Relaxed structures: InGa5Sb3As3

In InGa5Sb3As3, a fraction x of the As atoms was replaced by Bi. Every composition used one cell of 12 atoms with 3 of these sites, and the atoms and the lattice relaxed.

InGa5Sb3BiAs2 (Pm), relaxed in PBEsol (VASP):
{"group": "Pm", "cell": {"a": 6.028, "b": 4.282, "c": 12.966, "beta": 90.08}, "sites": [["As", "1a", 0.7487, 0, 0.5104], ["As", "1b", 0.2488, 0.5, 0.6586], ["Bi", "1b", 0.2472, 0.5, 0.345], ["Ga", "1a", 0.0213, 0, 0.6542], ["Ga", "1a", 0.9754, 0, 0.3531], ["Ga", "1b", 0.4911, 0.5, 0.8123], ["Ga", "1b", 0.4913, 0.5, 0.1683], ["Ga", "1b", 0.5208, 0.5, 0.5142], ["In", "1a", 0.9889, 0, 0.9983], ["Sb", "1a", 0.7422, 0, 0.1804], ["Sb", "1a", 0.7467, 0, 0.8141], ["Sb", "1b", 0.2777, 0.5, 0.9911]]}

InGa5Sb3Bi2As (Pmm2), relaxed in PBEsol (VASP):
{"group": "Pmm2", "cell": {"a": 4.364, "b": 13.149, "c": 6.161}, "sites": [["As", "1b", 0, 0.5, 0.2543], ["Bi", "2h", 0.5, 0.3395, 0.7536], ["Ga", "1d", 0.5, 0.5, 0.4717], ["Ga", "2g", 0, 0.3482, 0.0166], ["Ga", "2h", 0.5, 0.1704, 0.4994], ["In", "1a", 0, 0, 0.002], ["Sb", "1c", 0.5, 0, 0.723], ["Sb", "2g", 0, 0.179, 0.2549]]}

InGa5Sb3Bi3 (Pmm2), relaxed in PBEsol (VASP):
{"group": "Pmm2", "cell": {"a": 4.441, "b": 13.402, "c": 6.271}, "sites": [["Bi", "1b", 0, 0.5, 0.2534], ["Bi", "2h", 0.5, 0.3309, 0.7541], ["Ga", "1d", 0.5, 0.5, 0.5088], ["Ga", "2g", 0, 0.3314, 0.0083], ["Ga", "2h", 0.5, 0.1667, 0.4932], ["In", "1a", 0, 0, 0.9935], ["Sb", "1c", 0.5, 0, 0.7221], ["Sb", "2g", 0, 0.1712, 0.2555]]}
